Relaxed structures: Ge6Si

One point defect at a time was put into Ge6Si: Ge vacancy (site 1 of 6); Ge vacancy (site 2 of 6); Ge vacancy (site 5 of 6). The perfect cell has 42 atoms. Its lattice was held, and the atoms relaxed.

A neutral Ge vacancy (site 1 of 6) in Ge6Si (C2/m), 42-atom cell, spin-polarized, relaxed in PBE:
41
Lattice="-3.6942 0 9.1702 8.7858 -6.0685 0.0048 8.7858 6.0685 0.0048" pbc="T T T"
Ge 12.518 -1.967 0.146
Ge 12.518 1.967 0.146
Ge 3.684 0 0.177
Ge 8.333 -4.071 1.144
Ge 8.333 4.071 1.144
Ge 8.351 0 1.242
Ge 15.622 0 1.353
Ge 6.923 -2.038 1.506
Ge 6.923 2.038 1.506
Ge 11.643 -2.007 2.5
Ge 2.816 0 2.515
Ge 11.643 2.007 2.5
Ge 10.183 -4.033 2.831
Ge 10.183 4.033 2.831
Ge 10.212 0 2.968
Ge 14.745 0 3.731
Ge 6.009 -2.016 3.832
Ge 6.009 2.016 3.832
Si 4.653 0 4.132
Si 4.623 -4.068 4.172
Si 4.623 4.068 4.172
Si 9.242 -4.048 5.083
Si 9.242 4.048 5.083
Si 9.439 0 5.318
Ge 7.957 -1.993 5.437
Ge -0.902 0 5.351
Ge 7.957 1.993 5.437
Ge 12.3 -1.778 6.37
Ge 3.71 0 6.374
Ge 12.3 1.778 6.37
Ge 2.301 -2.075 6.666
Ge 2.301 2.075 6.666
Ge 6.926 -2.043 7.704
Ge -1.861 0 7.675
Ge 6.926 2.043 7.704
Ge 5.47 -4.074 7.966
Ge 5.47 4.074 7.966
Ge 5.551 0 8.065
Ge 10.276 0 8.52
Ge 1.388 -2.031 8.989
Ge 1.388 2.031 8.989

A neutral Ge vacancy (site 2 of 6) in Ge6Si (C2/m), 42-atom cell, spin-polarized, relaxed in PBE:
41
Lattice="-3.6942 0 9.1702 8.7858 -6.0685 0.0048 8.7858 6.0685 0.0048" pbc="T T T"
Ge 12.696 -1.785 0.158
Ge 3.678 0 0.165
Ge 12.696 1.785 0.158
Ge 8.249 -4.101 1.134
Ge 8.249 4.101 1.134
Ge 8.36 0 1.203
Ge 15.398 0 1.215
Ge 6.936 -2.019 1.484
Ge 6.936 2.019 1.484
Ge 11.623 -2.012 2.443
Ge 11.623 2.012 2.443
Ge 2.799 0 2.496
Ge 10.139 -4.059 2.792
Ge 10.139 4.059 2.792
Ge 10.221 0 2.895
Ge 14.746 0 3.691
Ge 5.974 -2.037 3.796
Ge 5.974 2.037 3.796
Si 4.601 -4.067 4.121
Si 4.641 0 4.105
Si 4.601 4.067 4.121
Si 9.245 -4.033 5.058
Si 9.245 4.033 5.058
Si 9.289 0 5.163
Ge -0.898 0 5.329
Ge 7.895 -2.008 5.409
Ge 7.895 2.008 5.409
Ge 3.672 -4.081 6.386
Ge 3.716 0 6.352
Ge 3.672 4.081 6.386
Ge 2.291 -2.023 6.672
Ge 2.291 2.023 6.672
Ge 10.969 0 7.011
Ge -1.851 0 7.652
Ge 7.029 -1.995 7.75
Ge 7.029 1.995 7.75
Ge 5.562 -4.027 8.031
Ge 5.573 0 8.036
Ge 5.562 4.027 8.031
Ge 1.388 -2.061 8.997
Ge 1.388 2.061 8.997

A neutral Ge vacancy (site 5 of 6) in Ge6Si (C2/m), 42-atom cell, spin-polarized, relaxed in PBE:
41
Lattice="-3.6942 0 9.1702 8.7858 -6.0685 0.0048 8.7858 6.0685 0.0048" pbc="T T T"
Ge 3.694 -0.005 0.184
Ge 12.48 2.028 0.188
Ge 8.361 -4.034 1.098
Ge 8.361 -0.012 1.098
Ge 8.326 4.046 1.148
Ge 15.682 -0.014 1.449
Ge 6.896 2.037 1.444
Ge 6.968 -2.023 1.537
Ge 11.581 -2.023 2.401
Ge 2.799 0.013 2.522
Ge 11.585 2.01 2.527
Ge 10.178 4.046 2.842
Ge 10.142 -4.02 2.855
Ge 10.142 -0.026 2.855
Ge 14.772 0.01 3.778
Ge 5.987 2.013 3.773
Ge 6.014 -2.023 3.873
Si 4.631 4.046 4.045
Si 4.638 -4.038 4.125
Si 4.638 -0.008 4.125
Si 9.224 -4.033 5.124
Si 9.224 -0.013 5.124
Si 9.244 4.046 5.086
Ge -0.884 -0.003 5.4
Ge 7.902 2.026 5.405
Ge 7.844 -2.023 5.667
Ge 3.685 4.046 6.301
Ge 3.772 -4.016 6.397
Ge 3.772 -0.03 6.397
Ge 2.305 -2.023 6.679
Ge 11.093 0.02 6.69
Ge 2.307 2.003 6.685
Ge -1.856 0.047 7.699
Ge 6.93 1.976 7.703
Ge 5.74 -3.803 7.992
Ge 5.74 -0.243 7.992
Ge 5.524 4.046 7.995
Ge 1.415 -2.023 9.026
Ge 10.105 -0.044 8.972
Ge 1.319 2.067 8.967
Ge 8.508 -2.023 9.084
